Relaxed structures: Co3Al

In Co3Al, every Co atom was replaced by Ni or Rh. Each began in the structure of Co3Al, and the atoms and the lattice relaxed within its symmetry.

Ni3Al (P-6m2), spin-polarized, relaxed in PBEsol (VASP) (doubtful):
{"group": "P-6m2", "cell": {"a": 2.582, "c": 7.761}, "sites": [["Al", "1f", "2/3", "1/3", 0.5], ["Ni", "1c", "1/3", "2/3", 0], ["Ni", "2g", 0, 0, 0.2541]]}

Rh3Al (P-6m2), relaxed in PBEsol (VASP):
{"group": "P-6m2", "cell": {"a": 2.743, "c": 8.341}, "sites": [["Al", "1f", "2/3", "1/3", 0.5], ["Rh", "1c", "1/3", "2/3", 0], ["Rh", "2g", 0, 0, 0.2632]]}

Rh3Al (P-6m2), held on the lattice of Co3Al, relaxed in PBEsol (VASP):
{"group": "P-6m2", "cell": {"a": 2.565, "c": 7.78}, "sites": [["Al", "1f", "2/3", "1/3", 0.5], ["Rh", "1c", "1/3", "2/3", 0], ["Rh", "2g", 0, 0, 0.2643]]}
